Relaxed structures: Mn3Fe

In Mn3Fe, every Mn atom was replaced by Ti, Cr, Re or Ir. Each began in the structure of Mn3Fe, and the atoms and the lattice relaxed within its symmetry.

Mn3Fe (P63/mmc), relaxed in PBEsol:
{"group": "P6_3/mmc", "cell": {"a": 4.9, "c": 3.914}, "sites": [["Fe", "2c", "1/3", "2/3", 0.25], ["Mn", "6h", 0.1658, 0.3316, 0.75]]}

Mn3Fe (P63/mmc), relaxed in HSE06:
{"group": "P6_3/mmc", "cell": {"a": 4.881, "c": 3.859}, "sites": [["Fe", "2c", "1/3", "2/3", 0.25], ["Mn", "6h", 0.1651, 0.3301, 0.75]]}

Ti3Fe (P63/mmc), unstable to distortion according to a learned potential, relaxed in HSE06:
{"group": "P6_3/mmc", "cell": {"a": 5.923, "c": 3.974}, "sites": [["Fe", "2c", "1/3", "2/3", 0.25], ["Ti", "6h", 0.1825, 0.365, 0.75]]}

Cr3Fe (P63/mmc), unstable to distortion according to a learned potential, relaxed in HSE06 (doubtful: it relaxed to a cell whose proportions differ from the given one's by over 8%):
{"group": "P6_3/mmc", "cell": {"a": 4.829, "c": 4.368}, "sites": [["Cr", "6h", 0.1684, 0.3368, 0.75], ["Fe", "2c", "1/3", "2/3", 0.25]]}

Re3Fe (P63/mmc), spin-polarized, relaxed in PBEsol:
{"group": "P6_3/mmc", "cell": {"a": 5.367, "c": 4.314}, "sites": [["Fe", "2c", "1/3", "2/3", 0.25], ["Re", "6h", 0.1678, 0.3356, 0.75]]}

Re3Fe (P63/mmc), spin-polarized, relaxed in HSE06 (doubtful):
{"group": "P6_3/mmc", "cell": {"a": 5.4, "c": 4.428}, "sites": [["Fe", "2c", "1/3", "2/3", 0.25], ["Re", "6h", 0.1654, 0.3307, 0.75]]}

Re3Fe (P63/mmc), held on the lattice of Mn3Fe, relaxed in PBEsol:
{"group": "P6_3/mmc", "cell": {"a": 4.9, "c": 3.914}, "sites": [["Fe", "2c", "1/3", "2/3", 0.25], ["Re", "6h", 0.1691, 0.3382, 0.75]]}

Re3Fe (P63/mmc), held on the lattice of Mn3Fe, relaxed in HSE06:
{"group": "P6_3/mmc", "cell": {"a": 4.881, "c": 3.859}, "sites": [["Fe", "2c", "1/3", "2/3", 0.25], ["Re", "6h", 0.1693, 0.3385, 0.75]]}
